Relaxed structures from a DFT study of Ag on Ga's site in Ga2O3 (R-3c)

They can include metastable forms and reference structures, such as a clean host or a free molecule. Learned potentials proposed many of the starting structures, and made any amorphous part.

A periodic cell (AgGa31O48, charge -1, net moment 1 μB), relaxed in HSE06:
80
Lattice="-4.9855 -8.6352 0 -9.971 0 0 -4.9855 -2.8784 -8.9624" pbc="T T T"
Ga -14.968 -8.62 -8.662
Ga -9.975 -8.62 -8.677
Ga -12.426 -4.326 -8.683
Ga -7.511 -4.331 -8.675
O -8.869 -9.939 -7.89
O -11.473 -5.779 -7.85
O -14.111 -4.602 -7.896
O -7.013 -2.717 -7.901
O -14.056 -10.03 -7.827
O -11.7 -8.76 -7.843
O -16.663 -8.733 -7.832
O -14.192 -7.094 -7.834
O -9.206 -7.055 -7.846
O -6.498 -5.747 -7.84
O -9.25 -4.453 -7.847
O -11.71 -2.758 -7.831
Ag -4.985 -2.889 -7.129
Ga -12.462 -7.205 -7.02
Ga -7.47 -7.197 -7.02
Ga -9.971 -2.868 -7.017
Ga -17.455 -10.085 -6.412
Ga -12.474 -10.089 -6.449
Ga -14.939 -5.766 -6.434
Ga -9.967 -5.756 -6.435
O -15.706 -10.207 -5.586
O -10.772 -10.164 -5.553
O -13.216 -8.513 -5.597
O -8.231 -8.497 -5.595
O -15.93 -7.199 -5.595
O -10.946 -7.192 -5.603
O -13.205 -5.894 -5.591
O -8.231 -5.887 -5.606
O -10.713 -4.199 -5.593
O -8.466 -2.883 -5.584
O -5.738 -4.268 -5.531
O -13.305 -2.826 -5.414
Ga -14.952 -8.639 -4.783
Ga -9.97 -8.627 -4.778
Ga -12.433 -4.33 -4.753
Ga -7.477 -4.324 -4.773
Ga -4.955 -2.882 -4.25
Ga -12.465 -7.197 -4.19
Ga -7.474 -7.201 -4.19
Ga -9.961 -2.877 -4.182
O -6.492 -8.637 -3.363
O -14.197 -7.326 -3.36
O -9.219 -7.312 -3.379
O -11.694 -5.63 -3.365
O -8.985 -4.331 -3.367
O -6.701 -3.019 -3.371
O -9.211 -1.305 -3.357
O -4.247 -1.301 -3.357
O -11.498 -8.625 -3.345
O -6.722 -5.65 -3.335
O -3.991 -4.317 -3.344
O -11.653 -3.007 -3.286
Ga -7.474 -1.461 -2.554
Ga -2.505 -1.432 -2.551
Ga -9.965 -5.76 -2.533
Ga -4.968 -5.754 -2.543
Ga -9.991 -8.64 -1.965
Ga -7.466 -4.334 -1.959
Ga -14.952 -8.635 -1.936
Ga -12.456 -4.305 -1.943
O -8.267 -8.77 -1.186
O -13.43 -5.742 -1.155
O -8.223 -2.773 -1.169
O -13.217 -8.77 -1.113
O -10.739 -7.07 -1.133
O -5.74 -7.076 -1.107
O -8.458 -5.766 -1.126
O -5.735 -4.454 -1.12
O -10.715 -4.446 -1.115
O -3.255 -2.746 -1.112
O -5.972 -1.451 -1.122
O -10.95 -1.423 -1.099
Ga -12.461 -7.179 -0.298
Ga -7.513 -7.22 -0.306
Ga -9.951 -2.875 -0.308
Ga -4.988 -2.886 -0.296

A periodic cell (AgGa31O48, charge -2), relaxed in HSE06:
80
Lattice="-4.9855 -8.6352 0 -9.971 0 0 -4.9855 -2.8784 -8.9624" pbc="T T T"
Ga -14.953 -8.635 -8.663
Ga -9.979 -8.598 -8.666
Ga -12.423 -4.328 -8.665
Ga -7.504 -4.347 -8.667
O -8.797 -9.789 -7.88
O -14.045 -4.753 -7.879
O -7.064 -2.727 -7.88
O -14.054 -10.037 -7.822
O -11.7 -8.762 -7.835
O -16.617 -8.713 -7.822
O -14.19 -7.154 -7.822
O -9.193 -7.03 -7.843
O -11.46 -5.794 -7.844
O -6.498 -5.755 -7.835
O -9.253 -4.447 -7.843
O -11.706 -2.752 -7.834
Ag -4.986 -2.876 -7.513
Ga -12.479 -7.209 -7.012
Ga -7.457 -7.207 -7.012
Ga -9.969 -2.858 -7.011
Ga -17.494 -10.093 -6.419
Ga -12.424 -10.107 -6.419
Ga -9.968 -5.758 -6.433
Ga -14.946 -5.709 -6.42
O -15.728 -10.204 -5.58
O -13.213 -8.526 -5.58
O -8.222 -8.488 -5.572
O -15.924 -7.185 -5.579
O -10.945 -7.19 -5.595
O -13.205 -5.91 -5.574
O -8.239 -5.888 -5.596
O -10.724 -4.199 -5.597
O -8.481 -2.881 -5.572
O -10.796 -10.13 -5.485
O -5.771 -4.292 -5.483
O -13.339 -2.857 -5.482
Ga -14.954 -8.637 -4.786
Ga -9.972 -8.627 -4.767
Ga -12.452 -4.323 -4.767
Ga -7.484 -4.327 -4.766
Ga -4.984 -2.88 -4.364
Ga -12.468 -7.198 -4.183
Ga -7.473 -7.201 -4.184
Ga -9.965 -2.874 -4.183
O -6.492 -8.637 -3.351
O -9.221 -7.311 -3.37
O -11.689 -5.626 -3.37
O -8.995 -4.335 -3.37
O -3.993 -4.301 -3.362
O -6.707 -3.024 -3.361
O -4.246 -1.31 -3.361
O -11.511 -8.608 -3.303
O -14.2 -7.327 -3.35
O -6.73 -5.667 -3.301
O -11.664 -2.996 -3.302
O -9.214 -1.305 -3.349
Ga -4.959 -5.74 -2.551
Ga -7.472 -1.47 -2.551
Ga -2.517 -1.429 -2.551
Ga -9.969 -5.758 -2.529
Ga -9.992 -8.643 -1.964
Ga -12.454 -4.296 -1.965
Ga -7.459 -4.337 -1.964
Ga -14.954 -8.637 -1.923
O -8.267 -8.768 -1.185
O -13.424 -5.728 -1.184
O -8.216 -2.783 -1.185
O -13.224 -8.766 -1.089
O -10.736 -7.067 -1.128
O -5.739 -7.078 -1.09
O -8.454 -5.769 -1.127
O -5.728 -4.451 -1.113
O -10.716 -4.443 -1.128
O -3.252 -2.744 -1.112
O -10.944 -1.437 -1.089
O -5.97 -1.45 -1.112
Ga -12.46 -7.152 -0.287
Ga -7.517 -7.22 -0.288
Ga -9.928 -2.904 -0.287
Ga -4.984 -2.88 -0.291

A periodic cell (AgGa31O48, charge +2), relaxed in DD-RSH-CAM:
80
Lattice="-4.9855 -8.6352 0 -9.971 0 0 -4.9855 -2.8784 -8.9624" pbc="T T T"
Ga -14.957 -8.635 -8.697
Ga -10.005 -8.612 -8.706
Ga -7.481 -4.358 -8.707
Ga -12.427 -4.3 -8.706
O -13.967 -10.087 -7.867
O -16.708 -8.761 -7.869
O -11.721 -8.773 -7.857
O -14.193 -7.05 -7.869
O -9.224 -7.07 -7.859
O -6.48 -5.763 -7.857
O -11.483 -5.747 -7.862
O -9.204 -4.45 -7.858
O -11.711 -2.729 -7.856
O -9.02 -10.069 -7.821
O -14.179 -4.425 -7.817
O -6.71 -2.777 -7.821
Ga -12.444 -7.186 -7.033
Ga -7.496 -7.183 -7.033
Ga -9.973 -2.899 -7.033
Ag -4.985 -2.879 -6.871
Ga -17.381 -10.023 -6.463
Ga -12.542 -10.041 -6.462
Ga -14.946 -5.842 -6.461
Ga -9.971 -5.758 -6.446
O -15.696 -10.201 -5.618
O -10.762 -10.217 -5.605
O -13.233 -8.496 -5.616
O -8.232 -8.512 -5.619
O -15.941 -7.213 -5.615
O -10.948 -7.2 -5.618
O -13.223 -5.889 -5.618
O -8.232 -5.883 -5.619
O -10.734 -4.193 -5.62
O -5.71 -4.209 -5.601
O -8.457 -2.875 -5.619
O -13.444 -2.84 -5.6
Ga -14.956 -8.636 -4.759
Ga -9.935 -8.583 -4.761
Ga -12.435 -4.376 -4.759
Ga -7.542 -4.314 -4.76
Ga -12.466 -7.216 -4.205
Ga -7.46 -7.188 -4.205
Ga -9.986 -2.866 -4.206
Ga -4.985 -2.879 -4.011
O -11.467 -8.655 -3.402
O -6.495 -8.63 -3.367
O -14.195 -7.328 -3.365
O -9.196 -7.322 -3.371
O -11.716 -5.643 -3.37
O -6.714 -5.604 -3.401
O -9.001 -4.302 -3.371
O -4.003 -4.335 -3.365
O -11.729 -3.01 -3.401
O -6.736 -3.001 -3.364
O -9.22 -1.309 -3.367
O -4.213 -1.301 -3.364
Ga -9.97 -5.756 -2.561
Ga -4.995 -5.779 -2.544
Ga -7.492 -1.42 -2.544
Ga -2.468 -1.438 -2.545
Ga -14.956 -8.636 -1.95
Ga -9.952 -8.637 -1.946
Ga -12.473 -4.334 -1.946
Ga -7.486 -4.301 -1.946
O -13.215 -8.759 -1.128
O -8.215 -8.766 -1.113
O -10.709 -7.072 -1.143
O -5.752 -7.069 -1.129
O -13.454 -5.775 -1.112
O -8.466 -5.74 -1.143
O -10.738 -4.465 -1.144
O -5.746 -4.443 -1.143
O -3.252 -2.759 -1.143
O -8.246 -2.733 -1.115
O -10.948 -1.448 -1.129
O -5.958 -1.439 -1.141
Ga -12.431 -7.201 -0.348
Ga -7.49 -7.166 -0.349
Ga -9.992 -2.906 -0.349
Ga -4.985 -2.879 -0.298

A periodic cell (AgGa31O48, charge +1, net moment 1 μB), relaxed in DD-RSH-CAM:
80
Lattice="-4.9855 -8.6352 0 -9.971 0 0 -4.9855 -2.8784 -8.9624" pbc="T T T"
Ga -14.966 -8.629 -8.68
Ga -9.999 -8.622 -8.691
Ga -12.429 -4.308 -8.696
Ga -7.503 -4.344 -8.692
O -14.193 -7.052 -7.854
O -11.484 -5.755 -7.851
O -6.867 -2.736 -7.88
O -14.013 -10.062 -7.848
O -8.985 -10.06 -7.837
O -16.704 -8.762 -7.846
O -11.717 -8.764 -7.848
O -9.221 -7.071 -7.848
O -6.488 -5.755 -7.846
O -14.169 -4.452 -7.841
O -9.228 -4.454 -7.849
O -11.716 -2.742 -7.832
Ga -12.448 -7.192 -7.022
Ga -7.488 -7.189 -7.024
Ga -9.973 -2.89 -7.017
Ag -4.979 -2.883 -6.91
Ga -12.524 -10.059 -6.47
Ga -17.398 -10.053 -6.42
Ga -14.941 -5.825 -6.449
Ga -9.965 -5.757 -6.437
O -15.69 -10.204 -5.595
O -10.744 -10.211 -5.619
O -13.223 -8.504 -5.609
O -8.229 -8.508 -5.608
O -15.933 -7.209 -5.605
O -10.944 -7.198 -5.609
O -13.215 -5.889 -5.605
O -8.223 -5.881 -5.611
O -10.716 -4.197 -5.599
O -5.706 -4.211 -5.607
O -8.455 -2.876 -5.602
O -13.353 -2.834 -5.471
Ga -14.948 -8.637 -4.759
Ga -9.943 -8.601 -4.766
Ga -7.51 -4.311 -4.762
Ga -12.424 -4.356 -4.746
Ga -12.461 -7.208 -4.196
Ga -7.464 -7.192 -4.195
Ga -9.972 -2.872 -4.186
Ga -4.95 -2.882 -4.085
O -11.472 -8.652 -3.389
O -6.49 -8.632 -3.364
O -14.191 -7.328 -3.36
O -9.204 -7.316 -3.373
O -11.704 -5.639 -3.36
O -6.709 -5.614 -3.385
O -8.985 -4.312 -3.36
O -6.709 -3.008 -3.372
O -9.209 -1.308 -3.357
O -4.226 -1.298 -3.359
O -3.996 -4.337 -3.344
O -11.691 -3.013 -3.335
Ga -9.965 -5.759 -2.542
Ga -4.984 -5.774 -2.533
Ga -7.48 -1.439 -2.542
Ga -2.479 -1.433 -2.538
Ga -9.971 -8.637 -1.953
Ga -14.952 -8.637 -1.944
Ga -12.465 -4.326 -1.935
Ga -7.48 -4.318 -1.946
O -13.213 -8.764 -1.119
O -8.244 -8.773 -1.148
O -10.726 -7.074 -1.135
O -5.746 -7.071 -1.123
O -13.447 -5.767 -1.109
O -8.461 -5.757 -1.131
O -10.729 -4.46 -1.119
O -5.745 -4.449 -1.128
O -3.255 -2.757 -1.123
O -8.238 -2.747 -1.125
O -10.95 -1.435 -1.112
O -5.966 -1.445 -1.132
Ga -12.446 -7.201 -0.314
Ga -7.496 -7.202 -0.327
Ga -9.983 -2.886 -0.326
Ga -4.99 -2.884 -0.292

A periodic cell (AgGa31O48, net moment 2 μB), relaxed in DD-RSH-CAM:
80
Lattice="-4.9855 -8.6352 0 -9.971 0 0 -4.9855 -2.8784 -8.9624" pbc="T T T"
Ga -14.954 -8.636 -8.671
Ga -9.979 -8.611 -8.688
Ga -12.433 -4.323 -8.689
Ga -7.493 -4.34 -8.689
O -8.91 -9.967 -7.885
O -14.141 -4.57 -7.883
O -6.852 -2.736 -7.885
O -14 -10.068 -7.839
O -11.701 -8.765 -7.839
O -16.671 -8.742 -7.84
O -14.19 -7.093 -7.84
O -9.209 -7.054 -7.847
O -11.473 -5.767 -7.849
O -6.494 -5.754 -7.841
O -9.223 -4.448 -7.847
O -11.709 -2.75 -7.84
Ga -12.455 -7.199 -7.018
Ga -7.477 -7.19 -7.018
Ga -9.973 -2.882 -7.017
Ag -4.983 -2.881 -6.986
Ga -17.423 -10.052 -6.442
Ga -12.494 -10.067 -6.441
Ga -14.946 -5.793 -6.44
Ga -9.969 -5.759 -6.436
O -15.704 -10.204 -5.599
O -13.225 -8.505 -5.598
O -8.233 -8.505 -5.599
O -15.936 -7.205 -5.597
O -10.949 -7.194 -5.602
O -13.213 -5.892 -5.599
O -8.235 -5.89 -5.603
O -10.724 -4.195 -5.603
O -8.461 -2.882 -5.598
O -10.785 -10.17 -5.534
O -5.741 -4.261 -5.535
O -13.382 -2.846 -5.534
Ga -14.954 -8.637 -4.767
Ga -9.962 -8.613 -4.763
Ga -12.445 -4.337 -4.762
Ga -7.499 -4.325 -4.762
Ga -12.464 -7.2 -4.191
Ga -7.472 -7.198 -4.191
Ga -9.97 -2.876 -4.191
Ga -4.983 -2.878 -4.163
O -6.494 -8.635 -3.362
O -14.197 -7.325 -3.36
O -9.213 -7.319 -3.368
O -11.701 -5.629 -3.368
O -8.992 -4.322 -3.369
O -3.997 -4.315 -3.359
O -6.719 -3.014 -3.358
O -9.215 -1.309 -3.361
O -4.232 -1.306 -3.358
O -11.488 -8.63 -3.348
O -6.722 -5.636 -3.349
O -11.695 -3.004 -3.348
Ga -9.968 -5.757 -2.535
Ga -4.975 -5.759 -2.539
Ga -7.482 -1.447 -2.539
Ga -2.493 -1.432 -2.539
Ga -9.978 -8.637 -1.952
Ga -12.456 -4.312 -1.952
Ga -7.472 -4.328 -1.952
Ga -14.954 -8.637 -1.942
O -13.22 -8.77 -1.115
O -8.248 -8.768 -1.148
O -10.73 -7.068 -1.125
O -5.737 -7.072 -1.116
O -8.457 -5.764 -1.125
O -13.435 -5.745 -1.147
O -10.72 -4.448 -1.126
O -5.735 -4.449 -1.123
O -8.225 -2.766 -1.149
O -3.251 -2.75 -1.123
O -10.95 -1.438 -1.115
O -5.964 -1.446 -1.122
Ga -12.463 -7.186 -0.31
Ga -7.485 -7.205 -0.31
Ga -9.958 -2.885 -0.31
Ga -4.983 -2.881 -0.292

A periodic cell (AgGa31O48, charge -1, net moment 1 μB), relaxed in DD-RSH-CAM:
80
Lattice="-4.9855 -8.6352 0 -9.971 0 0 -4.9855 -2.8784 -8.9624" pbc="T T T"
Ga -14.968 -8.619 -8.663
Ga -9.976 -8.62 -8.681
Ga -12.425 -4.325 -8.689
Ga -7.514 -4.331 -8.681
O -8.867 -9.939 -7.897
O -14.111 -4.604 -7.904
O -7.019 -2.713 -7.911
O -14.059 -10.031 -7.828
O -11.701 -8.759 -7.843
O -16.664 -8.731 -7.833
O -14.19 -7.094 -7.833
O -9.207 -7.055 -7.846
O -11.473 -5.778 -7.849
O -6.498 -5.747 -7.84
O -9.251 -4.454 -7.845
O -11.71 -2.757 -7.83
Ag -4.982 -2.891 -7.113
Ga -12.46 -7.206 -7.015
Ga -7.47 -7.195 -7.016
Ga -9.973 -2.868 -7.013
Ga -12.474 -10.089 -6.454
Ga -17.453 -10.085 -6.413
Ga -14.94 -5.768 -6.437
Ga -9.967 -5.756 -6.436
O -15.705 -10.206 -5.585
O -10.77 -10.163 -5.555
O -13.218 -8.513 -5.597
O -8.23 -8.498 -5.595
O -15.929 -7.201 -5.594
O -10.946 -7.192 -5.602
O -13.205 -5.895 -5.591
O -8.23 -5.887 -5.604
O -10.713 -4.199 -5.591
O -8.467 -2.883 -5.585
O -5.738 -4.269 -5.533
O -13.302 -2.829 -5.412
Ga -14.951 -8.639 -4.777
Ga -9.97 -8.628 -4.775
Ga -7.475 -4.323 -4.77
Ga -12.431 -4.33 -4.747
Ga -4.954 -2.882 -4.25
Ga -12.465 -7.198 -4.194
Ga -7.475 -7.2 -4.193
Ga -9.962 -2.877 -4.185
O -6.492 -8.636 -3.363
O -14.196 -7.326 -3.359
O -9.22 -7.312 -3.38
O -11.694 -5.629 -3.366
O -8.984 -4.33 -3.368
O -6.702 -3.019 -3.371
O -9.209 -1.306 -3.357
O -4.247 -1.3 -3.358
O -11.497 -8.628 -3.345
O -6.72 -5.649 -3.336
O -3.991 -4.318 -3.344
O -11.655 -3.004 -3.286
Ga -9.965 -5.76 -2.53
Ga -4.967 -5.754 -2.538
Ga -7.475 -1.462 -2.548
Ga -2.505 -1.429 -2.546
Ga -9.993 -8.64 -1.97
Ga -7.466 -4.337 -1.963
Ga -14.953 -8.636 -1.939
Ga -12.455 -4.303 -1.948
O -8.271 -8.77 -1.188
O -13.429 -5.739 -1.155
O -8.222 -2.777 -1.17
O -13.218 -8.77 -1.114
O -10.74 -7.069 -1.134
O -5.738 -7.076 -1.108
O -8.459 -5.767 -1.126
O -5.735 -4.453 -1.119
O -10.716 -4.447 -1.114
O -3.256 -2.746 -1.111
O -5.971 -1.451 -1.121
O -10.951 -1.423 -1.099
Ga -12.462 -7.178 -0.296
Ga -7.513 -7.221 -0.307
Ga -9.95 -2.876 -0.306
Ga -4.988 -2.886 -0.29

A periodic cell (AgGa31O48, charge -2), relaxed in DD-RSH-CAM:
80
Lattice="-4.9855 -8.6352 0 -9.971 0 0 -4.9855 -2.8784 -8.9624" pbc="T T T"
Ga -14.954 -8.635 -8.661
Ga -9.975 -8.597 -8.671
Ga -12.424 -4.332 -8.67
Ga -7.506 -4.344 -8.671
O -8.787 -9.785 -7.893
O -14.046 -4.765 -7.892
O -7.072 -2.721 -7.893
O -14.061 -10.041 -7.827
O -11.696 -8.762 -7.832
O -16.617 -8.704 -7.827
O -14.183 -7.158 -7.827
O -9.194 -7.029 -7.841
O -11.458 -5.792 -7.843
O -6.499 -5.751 -7.833
O -9.253 -4.448 -7.841
O -11.709 -2.755 -7.833
Ag -4.985 -2.877 -7.48
Ga -12.478 -7.211 -7.01
Ga -7.455 -7.204 -7.01
Ga -9.973 -2.857 -7.009
Ga -17.495 -10.093 -6.424
Ga -12.424 -10.109 -6.424
Ga -9.969 -5.759 -6.435
Ga -14.944 -5.709 -6.425
O -15.725 -10.203 -5.582
O -13.215 -8.525 -5.582
O -8.223 -8.489 -5.576
O -15.925 -7.187 -5.581
O -10.945 -7.192 -5.592
O -13.204 -5.909 -5.576
O -8.239 -5.888 -5.593
O -10.723 -4.199 -5.594
O -8.481 -2.882 -5.574
O -10.804 -10.127 -5.47
O -5.77 -4.301 -5.469
O -13.333 -2.852 -5.469
Ga -14.955 -8.637 -4.786
Ga -9.972 -8.627 -4.761
Ga -12.451 -4.323 -4.761
Ga -7.484 -4.328 -4.76
Ga -4.984 -2.881 -4.366
Ga -12.469 -7.198 -4.189
Ga -7.473 -7.203 -4.189
Ga -9.966 -2.873 -4.189
O -6.491 -8.637 -3.352
O -14.201 -7.328 -3.351
O -9.223 -7.31 -3.371
O -11.688 -5.625 -3.372
O -8.995 -4.335 -3.373
O -3.988 -4.305 -3.361
O -6.713 -3.026 -3.36
O -9.214 -1.304 -3.351
O -4.247 -1.304 -3.36
O -11.514 -8.609 -3.301
O -6.728 -5.67 -3.299
O -11.664 -2.992 -3.298
Ga -9.969 -5.757 -2.526
Ga -4.954 -5.74 -2.546
Ga -7.475 -1.474 -2.545
Ga -2.52 -1.424 -2.546
Ga -9.997 -8.643 -1.97
Ga -12.452 -4.292 -1.969
Ga -7.456 -4.342 -1.969
Ga -14.954 -8.637 -1.928
O -8.274 -8.768 -1.19
O -13.421 -5.722 -1.19
O -8.213 -2.79 -1.192
O -13.227 -8.767 -1.087
O -10.739 -7.065 -1.13
O -5.736 -7.08 -1.087
O -8.455 -5.773 -1.128
O -5.726 -4.452 -1.11
O -10.713 -4.441 -1.129
O -3.252 -2.741 -1.109
O -5.972 -1.452 -1.109
O -10.944 -1.433 -1.087
Ga -7.517 -7.223 -0.289
Ga -12.462 -7.149 -0.288
Ga -9.925 -2.903 -0.288
Ga -4.983 -2.88 -0.284

A periodic cell (AgGa31O48, charge +1, atomic moments summing to 0.9 μB), relaxed in r2SCAN:
80
Lattice="-4.9855 -8.6352 0 -9.971 0 0 -4.9855 -2.8784 -8.9624" pbc="T T T"
Ga -14.947 -8.63 -8.68
Ga -9.98 -8.605 -8.687
Ga -7.49 -4.35 -8.693
Ga -12.437 -4.305 -8.69
O -13.975 -10.084 -7.853
O -8.901 -9.952 -7.875
O -9.215 -7.049 -7.851
O -11.484 -5.753 -7.851
O -9.216 -4.448 -7.853
O -11.71 -8.773 -7.845
O -16.664 -8.736 -7.85
O -14.196 -7.057 -7.846
O -6.488 -5.751 -7.833
O -14.178 -4.49 -7.842
O -6.779 -2.762 -7.849
O -11.707 -2.74 -7.847
Ga -12.453 -7.193 -7.025
Ga -7.487 -7.187 -7.018
Ga -9.975 -2.896 -7.023
Ag -4.993 -2.883 -6.949
Ga -17.405 -10.034 -6.46
Ga -12.528 -10.054 -6.443
Ga -14.964 -5.806 -6.415
Ga -9.973 -5.761 -6.437
O -15.704 -10.207 -5.61
O -10.773 -10.211 -5.585
O -13.236 -8.499 -5.606
O -8.233 -8.51 -5.601
O -15.95 -7.215 -5.594
O -10.953 -7.205 -5.611
O -13.221 -5.893 -5.608
O -8.246 -5.897 -5.597
O -10.732 -4.195 -5.609
O -8.463 -2.883 -5.605
O -13.427 -2.849 -5.585
O -5.743 -4.29 -5.465
Ga -14.964 -8.642 -4.762
Ga -9.951 -8.611 -4.768
Ga -12.45 -4.353 -4.771
Ga -7.526 -4.332 -4.752
Ga -12.467 -7.208 -4.193
Ga -7.474 -7.199 -4.183
Ga -9.979 -2.875 -4.195
Ga -5.003 -2.902 -4.092
O -11.48 -8.654 -3.387
O -6.498 -8.637 -3.356
O -14.201 -7.333 -3.363
O -9.214 -7.331 -3.359
O -11.709 -5.636 -3.372
O -9.002 -4.314 -3.357
O -3.994 -4.329 -3.358
O -11.722 -3.007 -3.385
O -9.225 -1.312 -3.359
O -4.232 -1.313 -3.371
O -6.738 -5.636 -3.335
O -6.745 -3.009 -3.347
Ga -9.977 -5.761 -2.545
Ga -4.987 -5.771 -2.539
Ga -7.495 -1.433 -2.537
Ga -2.49 -1.437 -2.544
Ga -12.466 -4.316 -1.951
Ga -14.961 -8.638 -1.94
Ga -9.972 -8.636 -1.945
Ga -7.486 -4.312 -1.933
O -13.219 -8.763 -1.122
O -8.234 -8.766 -1.128
O -10.727 -7.066 -1.131
O -5.738 -7.071 -1.111
O -8.469 -5.752 -1.121
O -13.447 -5.745 -1.146
O -10.731 -4.449 -1.135
O -5.742 -4.443 -1.126
O -8.242 -2.742 -1.115
O -3.254 -2.746 -1.134
O -10.956 -1.445 -1.119
O -5.968 -1.438 -1.132
Ga -12.46 -7.178 -0.324
Ga -7.481 -7.186 -0.324
Ga -9.983 -2.891 -0.317
Ga -4.99 -2.874 -0.298

A periodic cell (AgGa31O48, charge -1, atomic moments summing to 0.9 μB), relaxed in r2SCAN:
80
Lattice="-4.9855 -8.6352 0 -9.971 0 0 -4.9855 -2.8784 -8.9624" pbc="T T T"
Ga -14.937 -8.633 -8.665
Ga -9.968 -8.602 -8.675
Ga -12.444 -4.319 -8.68
Ga -7.506 -4.348 -8.686
O -8.818 -9.837 -7.895
O -14.139 -4.626 -7.891
O -9.24 -4.443 -7.85
O -6.916 -2.747 -7.895
O -14.005 -10.067 -7.833
O -11.701 -8.768 -7.84
O -16.613 -8.718 -7.825
O -14.19 -7.103 -7.832
O -9.204 -7.029 -7.847
O -11.479 -5.77 -7.847
O -6.505 -5.751 -7.833
O -11.709 -2.751 -7.842
Ag -4.993 -2.876 -7.142
Ga -12.467 -7.203 -7.018
Ga -7.47 -7.202 -7.015
Ga -9.98 -2.875 -7.016
Ga -17.458 -10.056 -6.448
Ga -12.48 -10.086 -6.436
Ga -9.972 -5.76 -6.436
Ga -14.966 -5.743 -6.415
O -15.72 -10.206 -5.597
O -13.226 -8.512 -5.595
O -8.233 -8.496 -5.582
O -15.942 -7.198 -5.586
O -10.954 -7.198 -5.605
O -13.215 -5.897 -5.597
O -8.249 -5.896 -5.592
O -10.727 -4.195 -5.602
O -8.473 -2.887 -5.589
O -10.799 -10.17 -5.53
O -13.382 -2.856 -5.545
O -5.764 -4.335 -5.414
Ga -14.963 -8.637 -4.782
Ga -9.976 -8.632 -4.773
Ga -12.457 -4.326 -4.776
Ga -7.504 -4.338 -4.749
Ga -5.002 -2.904 -4.255
Ga -12.47 -7.196 -4.191
Ga -7.48 -7.204 -4.182
Ga -9.971 -2.875 -4.19
O -6.495 -8.641 -3.357
O -14.205 -7.329 -3.363
O -9.227 -7.323 -3.368
O -11.696 -5.627 -3.378
O -9 -4.326 -3.363
O -3.99 -4.305 -3.357
O -9.219 -1.307 -3.359
O -4.251 -1.321 -3.372
O -11.503 -8.623 -3.337
O -6.751 -5.672 -3.284
O -11.691 -3 -3.344
O -6.724 -3.019 -3.344
Ga -2.514 -1.432 -2.551
Ga -9.976 -5.761 -2.532
Ga -4.973 -5.75 -2.548
Ga -7.484 -1.455 -2.541
Ga -9.991 -8.636 -1.961
Ga -12.459 -4.299 -1.966
Ga -14.959 -8.639 -1.937
Ga -7.471 -4.331 -1.945
O -8.26 -8.765 -1.169
O -13.433 -5.728 -1.183
O -8.229 -2.768 -1.154
O -13.226 -8.765 -1.107
O -10.735 -7.064 -1.126
O -5.728 -7.076 -1.099
O -8.464 -5.766 -1.115
O -10.724 -4.442 -1.135
O -5.735 -4.447 -1.113
O -3.257 -2.74 -1.124
O -10.958 -1.441 -1.114
O -5.973 -1.44 -1.122
Ga -12.468 -7.155 -0.304
Ga -7.486 -7.214 -0.309
Ga -9.961 -2.894 -0.302
Ga -4.992 -2.872 -0.296
